SnZr4Se9Te (P3m1)

SnZr4Se9Te was derived from SnPt4Se9Te (P3m1; itself made from PtSe2 by substitution) by replacing Pt by Zr.

Method
The geometry is from rev-vdW-DF2 (VASP, 500 eV cutoff) under symmetry constraints.

Computing times, on virtual CPUs of a shared server
Method | k-points | One run
rev-vdW-DF2 (VASP) | 10×10×1 | 3 min on 16 CPUs
One run is the wall time to compute the 15-atom cell from scratch, at fixed geometry with those k-points, plus any analysis of its bands, orbitals and charges, which differs between methods.

The density of states is a broadened average over interpolated bands, and can be 20% or more from the value at the Fermi level itself.

Structure
The crystal is trigonal (P3m1). Its primitive cell in fractional coordinates:
a, b, c = 3.798, 3.798, 31.18 Å; α, β, γ = 90°, 90°, 120°
Se 0 0 0.1463
Se 0.3333 0.6667 0.0515
Se 0 0 0.3425
Se 0.3333 0.6667 0.2477
Se 0.3333 0.6667 0.4441
Se 0 0 0.7539
Se 0.3333 0.6667 0.6597
Se 0 0 0.9501
Se 0.3333 0.6667 0.8554
Sn 0.6667 0.3333 0.6079
Te 0 0 0.5452
Zr 0.6667 0.3333 0.0008
Zr 0.6667 0.3333 0.197
Zr 0.6667 0.3333 0.3931
Zr 0.6667 0.3333 0.8048

Properties
Method | Formation energy (eV/atom) | Volume per atom (Å³) | Density of states within 0.4 eV of E_F (states/eV per atom)
rev-vdW-DF2 | −1.124 | 25.97 | 0.20

It has no band gap in rev-vdW-DF2, and the states at the Fermi level are mainly Te p, Se p and Zr d. The tight-binding model GFN1-xTB has no result, as it relaxes the crystal to another structure.